Relaxed structures: LuSi2NbO8

In LuSi2NbO8, a fraction x of the Si atoms was replaced by Ge. Every composition used one cell of 12 atoms with 2 of these sites, and the atoms and the lattice relaxed.

LuSiGeNbO8 (I-4m2), relaxed in PBE:
{"group": "I-4m2", "cell": {"a": 6.74, "c": 6.12}, "sites": [["Ge", "2d", 0, 0.5, 0.75], ["Lu", "2c", 0, 0.5, 0.25], ["Nb", "2a", 0, 0, 0], ["O", "8i", 0, 0.1751, 0.3136], ["O", "8i", 0, 0.2995, 0.9357], ["Si", "2b", 0, 0, 0.5]]}

LuGe2NbO8 (I-4m2), relaxed in r2SCAN:
{"group": "I-4m2", "cell": {"a": 6.718, "c": 6.214}, "sites": [["Ge", "2b", 0, 0, 0.5], ["Ge", "2d", 0, 0.5, 0.75], ["Lu", "2c", 0, 0.5, 0.25], ["Nb", "2a", 0, 0, 0], ["O", "8i", 0, 0.1782, 0.2965], ["O", "8i", 0, 0.3024, 0.9337]]}
